Computed properties of HfSiC2 (Pmc21)

HfSiC2 was built from TiSiC2 (Pmc21; itself made from SiC by substitution) by replacing Ti by Hf.

Method
VASP relaxed the cell in r2SCAN, with PBE PAW potentials (C, Si, Hf_pv), a 520 eV cutoff, Gaussian smearing of 0.1 eV. That geometry also served for the hybrid HSE06 (VASP). A copy was also relaxed with PBEsol (Quantum ESPRESSO).

Computing times, on virtual CPUs of a shared Intel Xeon server
Method | k-points | One run
r2SCAN (VASP) | 11×6×8 | not given
r2SCAN (GPAW) | 11×6×8 | 4.7 min on 8 CPUs
PBEsol (Quantum ESPRESSO) | 11×6×8 | not given
HSE06 (VASP) | 10×6×8 | not given
B3LYP (VASP) | 6×4×5 | not given
RPA@r2SCAN (VASP) | n/a | not given
One run is the wall time to compute the 8-atom cell from scratch, at fixed geometry with those k-points, plus any analysis of its bands, orbitals and charges, which differs between methods. HSE06 (VASP) takes its exact exchange from every second k-point along each axis. The RPA's time for a cell covers about twenty starts of its program, on the primitive cell and several k-meshes, which count as one run.

The formation energy's elemental references include diamond-cubic C.

Structure
data_HfSiC2
_symmetry_space_group_name_H-M 'Pmc21'
_symmetry_Int_Tables_number 26
_cell_length_a 3.34
_cell_length_b 6.154
_cell_length_c 4.932
_cell_angle_alpha 90
_cell_angle_beta 90
_cell_angle_gamma 90
loop_
_atom_site_label
_atom_site_fract_x
_atom_site_fract_y
_atom_site_fract_z
C1 0 0.316 0.0811
C2 0.5 0.1255 0.6284
Si1 0.5 0.1586 0.0038
Hf1 0 0.6779 0.0367

Hf has 4 C at 2.11 to 2.25 Å; Si has 4 C at 1.85 to 1.97 Å.

Properties
Band gap (eV): r2SCAN gives 0.56, HSE06 gives 1.03, PBEsol gives 0.07
Formation energy (eV/atom): r2SCAN gives −0.307, PBEsol gives −0.156
Volume per atom (Å³): r2SCAN gives 12.67, PBEsol gives 12.51
Harmonic-mean hole mass (m_e): r2SCAN gives 0.44
Highest TO phonon at Γ (cm⁻¹): PBEsol gives 853

In r2SCAN the gap is indirect; the valence edge is mainly C p. In GPAW, r2SCAN gives a formation energy of −0.266 eV/atom. The hybrid B3LYP in the program VASP disagrees on the band gap, giving 1.48 eV.

Stability
At 0 K, r2SCAN finds it unstable against strain. The RPA's numerical error is about 5 meV per atom in a crystal with a clear gap and 15 in one without, or at times three times that, so it doesn't resolve smaller differences. In RPA@r2SCAN (VASP), at the r2SCAN geometry, this crystal's formation energy from the elements is −0.208 eV/atom.